Crystal record: BaSrPdAg (Amm2)

The starting structure is a calculated one from the Alexandria database (agm005207265).

The geometry is from r2SCAN (our DFT code, 500 eV cutoff) under symmetry constraints. Values from PBEsol (our DFT code) follow a separate relaxation.

Computing times, on virtual CPUs of a shared AMD EPYC server
Method | k-points | One run
r2SCAN (our DFT code) | 8×10×10 | 2 min on 1 CPU
PBEsol (our DFT code) | 8×10×10 | 83 s on 1 CPU
LAK (VASP) | 8×10×10 | not given
OFR2 (VASP) | 8×10×10 | not given
HSE06 (our DFT code) | 7×8×8 | 72 s on 6 CPUs
HSE03 (our DFT code) | 7×8×8 | 68 s on 6 CPUs
One run is the wall time to compute the 4-atom cell from scratch, at fixed geometry with those k-points, plus any analysis of its bands, orbitals and charges, which differs between methods.

The plasma energy is the unscreened one, from the bands' slopes on the Fermi surface, which was sampled on a fine grid of its own, and not on the k-mesh. It is not the plasmon's energy, which is shifted by transitions between bands. Among metals that have been measured, Drude fits to optical data mostly come within 10% of such values for simple and noble metals. They are up to about 40% lower for transition metals and their compounds, and lower still for strongly correlated ones. The mean over directions is a root mean square. The resistivity is only the part that phonons cause in a perfect, ordered crystal, by the Boltzmann equation with harmonic phonons and no thermal expansion. In tests, half of 74 compounds measured 1.1 to 2 times r2SCAN's value, or 1.2 to 2.1 times PBEsol's, in part from their defects. A quarter measured more, carbides often several times as much, and a few about a third less than was computed. The mean over directions is the inverse of the mean conductivity, and is near a polycrystal's value.

The crystal is orthorhombic (Amm2). Its primitive cell in extended XYZ format, in Å:
4
Lattice="4.7868 0 0 0 2.2098 5.9129 0 -2.2098 5.9129" pbc="T T T"
Sr 2.393 0 8.531
Pd 0 0 3.385
Ag 2.393 0 4.983
Ba 0 0 11.82

Property | Method and value
Formation energy (eV/atom) | r2SCAN gives −0.433, PBEsol gives −0.387
Volume per atom (Å³) | r2SCAN gives 31.27, PBEsol gives 29.72
Resistivity from phonons at 300 K (mean over directions), in μΩ cm | r2SCAN gives 18.7, PBEsol gives 18.5
Drude plasma energy (mean over directions), in eV | r2SCAN gives 3.55, PBEsol gives 3.60

It has no band gap in r2SCAN. It has none in HSE06 or HSE03 either.

At 0 K, r2SCAN finds no imaginary vibration in a supercell of 108 atoms.